Relaxed structures: Sc2NiAs

Films of Sc2NiAs with (010) faces were cut to different thicknesses. Each has the bulk's composition, and bare surfaces. Indices refer to the conventional cell of the ordered crystal (Amm2). The in-plane lattice was held at the bulk's, and all atoms relaxed.

Sc2NiAs (Amm2), relaxed in PBEsol:
{"group": "Amm2", "cell": {"a": 3.821, "b": 3.652, "c": 9.853}, "sites": [["As", "2b", 0.5, 0, 0.5703], ["Ni", "2a", 0, 0, 0.7275], ["Sc", "2a", 0, 0, 0], ["Sc", "2b", 0.5, 0, 0.286]]}

Sc2NiAs (Amm2), relaxed in r2SCAN+rVV10:
{"group": "Amm2", "cell": {"a": 3.825, "b": 3.691, "c": 9.91}, "sites": [["As", "2b", 0.5, 0, 0.5699], ["Ni", "2a", 0, 0, 0.729], ["Sc", "2a", 0, 0, 0.9995], ["Sc", "2b", 0.5, 0, 0.2854]]}

The (010) surface of Sc2NiAs (Amm2), 3.7 Å film, relaxed in r2SCAN:
8
Lattice="3.8354 0 0 0 9.9382 0 0 0 14.8262" pbc="T T F"
Sc 1.918 1.975 6.453
Sc 0 5.175 6.541
As 1.918 9.17 6.718
Ni 0 7.694 7.015
Ni 0 2.724 7.811
As 1.918 4.2 8.109
Sc 0 0.205 8.285
Sc 1.918 6.944 8.374

The (010) surface of Sc2NiAs (Amm2), 3.7 Å film, relaxed in PBEsol:
8
Lattice="3.8205 0 0 0 9.8527 0 0 0 14.8262" pbc="T T F"
Sc 1.91 1.939 6.439
Sc 0 5.152 6.556
As 1.91 9.071 6.722
Ni 0 7.644 7.048
Ni 0 2.717 7.778
As 1.91 4.145 8.104
Sc 0 0.226 8.27
Sc 1.91 6.865 8.388

The (010) surface of Sc2NiAs (Amm2), 3.7 Å film, relaxed in r2SCAN+rVV10:
8
Lattice="3.8254 0 0 0 9.9097 0 0 0 14.8262" pbc="T T F"
Sc 1.913 1.966 6.442
Sc 0 5.165 6.536
As 1.913 9.14 6.72
Ni 0 7.673 7.023
Ni 0 2.718 7.803
As 1.913 4.185 8.106
Sc 0 0.21 8.29
Sc 1.913 6.921 8.385

The (010) surface of Sc2NiAs (Amm2), 5.5 Å film, relaxed in r2SCAN:
12
Lattice="3.8354 0 0 0 9.9382 0 0 0 16.6525" pbc="T T F"
As 1.918 9.224 6.351
Sc 0 5.088 6.51
Ni 0 7.727 6.592
Sc 1.918 2.003 6.674
Ni 0 2.732 8.326
As 1.918 4.293 8.326
Sc 1.918 7.161 8.326
Sc 0 9.768 8.326
Sc 1.918 2.003 9.979
Sc 0 5.088 10.143
Ni 0 7.727 10.061
As 1.918 9.224 10.301

The (010) surface of Sc2NiAs (Amm2), 5.5 Å film, relaxed in PBEsol:
12
Lattice="3.8205 0 0 0 9.8527 0 0 0 16.6525" pbc="T T F"
As 1.91 9.113 6.361
Sc 0 5.056 6.564
Ni 0 7.688 6.575
Sc 1.91 1.979 6.709
Ni 0 2.699 8.326
As 1.91 4.271 8.326
Sc 1.91 7.086 8.326
Sc 0 9.69 8.326
Sc 1.91 1.979 9.943
Sc 0 5.056 10.088
Ni 0 7.688 10.077
As 1.91 9.113 10.291

The (010) surface of Sc2NiAs (Amm2), 5.5 Å film, relaxed in r2SCAN+rVV10:
12
Lattice="3.8254 0 0 0 9.9097 0 0 0 16.6525" pbc="T T F"
As 1.913 9.196 6.353
Sc 0 5.073 6.504
Ni 0 7.703 6.595
Sc 1.913 1.999 6.671
Ni 0 2.726 8.326
As 1.913 4.281 8.326
Sc 1.913 7.137 8.326
Sc 0 9.745 8.326
Sc 1.913 1.999 9.982
Sc 0 5.073 10.148
Ni 0 7.703 10.057
As 1.913 9.196 10.299

The (010) surface of Sc2NiAs (Amm2), 7.3 Å film, relaxed in r2SCAN:
16
Lattice="3.8354 0 0 0 9.9382 0 0 0 18.4787" pbc="T T F"
Sc 0 5.194 6.457
As 1.918 9.154 6.481
Sc 1.918 1.956 6.563
Ni 0 7.693 6.786
Ni 0 2.72 8.013
As 1.918 4.296 8.16
Sc 0 9.889 8.323
Sc 1.918 7.124 8.408
Sc 1.918 2.155 10.071
Sc 0 4.92 10.155
As 1.918 9.265 10.319
Ni 0 7.689 10.466
Ni 0 2.724 11.693
Sc 1.918 6.925 11.916
Sc 0 0.225 12.022
As 1.918 4.184 11.998

The (010) surface of Sc2NiAs (Amm2), 7.3 Å film, relaxed in PBEsol:
16
Lattice="3.8205 0 0 0 9.8527 0 0 0 18.4787" pbc="T T F"
Sc 0 5.156 6.489
As 1.91 9.056 6.504
Sc 1.91 1.934 6.603
Ni 0 7.643 6.817
Ni 0 2.71 8.045
As 1.91 4.259 8.172
Sc 0 9.804 8.35
Sc 1.91 7.05 8.435
Sc 1.91 2.123 10.044
Sc 0 4.878 10.129
As 1.91 9.186 10.306
Ni 0 7.637 10.433
Ni 0 2.717 11.662
Sc 1.91 6.86 11.876
Sc 0 0.229 11.99
As 1.91 4.13 11.975

The (010) surface of Sc2NiAs (Amm2), 7.3 Å film, relaxed in r2SCAN+rVV10:
16
Lattice="3.8254 0 0 0 9.9097 0 0 0 18.4787" pbc="T T F"
Sc 0 5.18 6.454
As 1.913 9.124 6.485
Sc 1.913 1.951 6.563
Ni 0 7.672 6.795
Ni 0 2.712 8.022
As 1.913 4.285 8.162
Sc 0 9.862 8.33
Sc 1.913 7.101 8.416
Sc 1.913 2.146 10.062
Sc 0 4.907 10.149
As 1.913 9.239 10.317
Ni 0 7.667 10.457
Ni 0 2.717 11.684
Sc 1.913 6.906 11.916
Sc 0 0.225 12.025
As 1.913 4.169 11.994

The (010) surface of Sc2NiAs (Amm2), 9.1 Å film, relaxed in r2SCAN:
20
Lattice="3.8354 0 0 0 9.9382 0 0 0 20.3049" pbc="T T F"
As 1.918 9.188 6.353
Sc 0 5.068 6.472
Sc 1.918 2.003 6.6
Ni 0 7.694 6.716
Ni 0 2.709 8.175
Sc 0 9.878 8.24
As 1.918 4.282 8.253
Sc 1.918 7.13 8.333
Sc 1.918 2.155 10.152
Sc 0 4.995 10.152
Ni 0 7.708 10.152
As 1.918 9.301 10.152
Sc 1.918 7.13 11.972
Ni 0 2.709 12.13
As 1.918 4.282 12.052
Sc 0 9.878 12.064
Ni 0 7.694 13.589
Sc 1.918 2.003 13.705
Sc 0 5.068 13.833
As 1.918 9.188 13.952

The (010) surface of Sc2NiAs (Amm2), 9.1 Å film, relaxed in PBEsol:
20
Lattice="3.8205 0 0 0 9.8527 0 0 0 20.3049" pbc="T T F"
As 1.91 9.087 6.378
Sc 0 5.042 6.539
Sc 1.91 1.975 6.673
Ni 0 7.651 6.722
Ni 0 2.7 8.233
As 1.91 4.251 8.286
Sc 0 9.787 8.272
Sc 1.91 7.058 8.357
Sc 1.91 2.116 10.152
Sc 0 4.95 10.152
Ni 0 7.649 10.152
As 1.91 9.212 10.152
Sc 1.91 7.058 11.948
As 1.91 4.251 12.019
Sc 0 9.787 12.033
Ni 0 2.7 12.072
Sc 1.91 1.975 13.632
Ni 0 7.651 13.583
Sc 0 5.042 13.765
As 1.91 9.087 13.927

The (010) surface of Sc2NiAs (Amm2), 9.1 Å film, relaxed in r2SCAN+rVV10:
20
Lattice="3.8254 0 0 0 9.9097 0 0 0 20.3049" pbc="T T F"
As 1.913 9.159 6.36
Sc 0 5.054 6.475
Sc 1.913 1.999 6.604
Ni 0 7.673 6.725
Ni 0 2.701 8.189
Sc 0 9.853 8.248
As 1.913 4.271 8.258
Sc 1.913 7.106 8.341
Sc 1.913 2.147 10.152
Sc 0 4.982 10.152
Ni 0 7.687 10.152
As 1.913 9.274 10.152
As 1.913 4.271 12.047
Sc 1.913 7.106 11.964
Ni 0 2.701 12.116
Sc 0 9.853 12.057
Ni 0 7.673 13.58
Sc 1.913 1.999 13.701
Sc 0 5.054 13.83
As 1.913 9.159 13.944
